Relaxed structures: Ru2CoNi

In Ru2CoNi, every Co atom was replaced by Cu, Mo or Rh. Each began in the structure of Ru2CoNi, and the atoms and the lattice relaxed within its symmetry.

Ru2RhNi (P2/m), held on the lattice of Ru2CoNi, relaxed in PBEsol (VASP):
{"group": "P2/m", "cell": {"a": 2.541, "b": 4.222, "c": 4.614, "beta": 95.53}, "sites": [["Ni", "1a", 0, 0, 0], ["Rh", "1g", 0.5, 0, 0.5], ["Ru", "2n", 0.1795, 0.5, 0.7632]]}
